Relaxed structures: TiCo

The outermost plane of Co on both faces of a (001) film of TiCo was replaced by Al, Ni or Ir. The film has 16 atoms in its cell. They relaxed, at the in-plane lattice that an earlier step gave it.

A (001) film of TiCo, about 8 Å thick, relaxed in PBEsol:
16
Lattice="8.911 0.0002 0 -0.4833 2.8946 0 0 0 18.9564" pbc="T T F"
Ti 1.06 0.177 6.396
Co 7.678 1.282 6.64
Co 2.745 1.946 6.595
Ti 5.191 2.354 6.634
Ti 3.341 0.558 8.443
Co 0.848 1.629 8.41
Co 5.765 0.963 8.501
Ti 7.443 2.73 8.467
Ti 0.985 0.164 10.489
Co 7.58 1.266 10.547
Co 2.663 1.932 10.456
Ti 5.087 2.337 10.514
Ti 3.236 0.54 12.322
Co 0.749 1.613 12.317
Co 5.683 0.949 12.362
Ti 7.368 2.718 12.561

A (001) film of TiCo, about 8 Å thick, relaxed in r2SCAN:
16
Lattice="8.911 0.0002 0 -0.4833 2.8946 0 0 0 18.9564" pbc="T T F"
Ti 1.055 0.176 6.345
Co 7.663 1.28 6.605
Co 2.731 1.944 6.565
Ti 5.199 2.356 6.571
Ti 3.338 0.557 8.428
Co 0.834 1.627 8.41
Co 5.761 0.962 8.482
Ti 7.434 2.729 8.453
Ti 0.994 0.166 10.504
Co 7.593 1.268 10.546
Co 2.667 1.933 10.474
Ti 5.09 2.337 10.529
Ti 3.229 0.539 12.385
Co 5.697 0.951 12.391
Co 0.764 1.615 12.352
Ti 7.373 2.719 12.611

A (001) film of TiCo, about 8 Å thick, with Al for the outermost Co, relaxed in PBEsol:
16
Lattice="8.911 0.0002 0 -0.4833 2.8946 0 0 0 19.1647" pbc="T T F"
Al 7.352 1.227 5.873
Al 2.602 1.922 6.137
Ti 0.741 0.124 6.679
Ti 5.158 2.349 6.837
Co 1.132 1.677 8.401
Ti 3.394 0.567 8.582
Co 5.788 0.966 8.606
Ti 7.412 2.725 8.669
Ti 1.015 0.17 10.495
Co 2.64 1.928 10.559
Ti 5.033 2.328 10.583
Co 7.296 1.218 10.763
Ti 3.269 0.546 12.328
Ti 7.687 2.771 12.486
Al 5.826 0.973 13.027
Al 1.076 1.667 13.291

A (001) film of TiCo, about 8 Å thick, with Al for the outermost Co, relaxed in r2SCAN:
16
Lattice="8.911 0.0002 0 -0.4833 2.8946 0 0 0 19.1647" pbc="T T F"
Al 7.367 1.23 5.734
Al 2.632 1.927 6.116
Ti 0.742 0.124 6.6
Ti 5.211 2.358 6.806
Co 1.126 1.676 8.368
Ti 3.399 0.567 8.565
Co 5.792 0.967 8.615
Ti 7.42 2.727 8.647
Ti 1.007 0.168 10.518
Co 2.636 1.928 10.55
Ti 5.029 2.327 10.599
Co 7.301 1.219 10.797
Ti 3.216 0.537 12.358
Ti 7.686 2.771 12.564
Al 5.796 0.968 13.049
Al 1.061 1.665 13.431

A (001) film of TiCo, about 8 Å thick, with Ni for the outermost Co, relaxed in PBEsol:
16
Lattice="8.911 0.0002 0 -0.4833 2.8946 0 0 0 19.1647" pbc="T T F"
Ti 1.038 0.173 6.479
Ni 7.622 1.273 6.711
Ni 2.728 1.943 6.677
Ti 5.168 2.351 6.77
Co 0.84 1.628 8.465
Ti 3.37 0.563 8.593
Co 5.79 0.967 8.605
Ti 7.445 2.731 8.606
Ti 0.982 0.164 10.559
Co 2.638 1.928 10.559
Ti 5.058 2.332 10.571
Co 7.587 1.267 10.699
Ti 3.259 0.544 12.394
Ni 5.7 0.952 12.487
Ni 0.806 1.622 12.453
Ti 7.39 2.722 12.686

A (001) film of TiCo, about 8 Å thick, with Ni for the outermost Co, relaxed in r2SCAN:
16
Lattice="8.911 0.0002 0 -0.4833 2.8946 0 0 0 19.1647" pbc="T T F"
Ti 1.043 0.174 6.426
Ni 7.627 1.274 6.684
Ni 2.725 1.943 6.654
Ti 5.168 2.351 6.731
Co 0.831 1.626 8.467
Ti 3.369 0.563 8.582
Co 5.793 0.967 8.59
Ti 7.447 2.731 8.583
Ti 0.981 0.164 10.581
Co 2.635 1.928 10.575
Ti 5.059 2.332 10.583
Co 7.596 1.268 10.698
Ti 3.259 0.544 12.434
Ni 5.703 0.952 12.511
Ni 0.8 1.621 12.481
Ti 7.385 2.721 12.738

A (001) film of TiCo, about 8 Å thick, with Ir for the outermost Co, relaxed in PBEsol:
16
Lattice="8.911 0.0002 0 -0.4833 2.8946 0 0 0 19.1647" pbc="T T F"
Ti 0.998 0.167 6.357
Ir 2.806 1.956 6.468
Ir 7.583 1.266 6.61
Ti 5.211 2.358 6.593
Co 0.852 1.63 8.449
Ti 3.372 0.563 8.547
Co 5.741 0.959 8.65
Ti 7.407 2.724 8.657
Ti 1.02 0.17 10.507
Co 2.687 1.936 10.515
Ti 5.055 2.332 10.618
Co 7.576 1.265 10.716
Ti 3.217 0.537 12.571
Ir 0.845 1.629 12.554
Ir 5.622 0.939 12.697
Ti 7.43 2.728 12.807

A (001) film of TiCo, about 8 Å thick, with Ir for the outermost Co, relaxed in r2SCAN:
16
Lattice="8.911 0.0002 0 -0.4833 2.8946 0 0 0 19.1647" pbc="T T F"
Ti 1.005 0.168 6.306
Ir 2.811 1.957 6.442
Ti 5.217 2.359 6.547
Ir 7.589 1.267 6.583
Co 0.848 1.629 8.446
Ti 3.371 0.563 8.536
Co 5.742 0.959 8.637
Ti 7.409 2.725 8.638
Ti 1.019 0.17 10.527
Co 2.686 1.936 10.528
Ti 5.057 2.332 10.628
Co 7.579 1.266 10.718
Ti 3.21 0.536 12.617
Ir 0.839 1.628 12.582
Ir 5.617 0.938 12.723
Ti 7.423 2.727 12.859
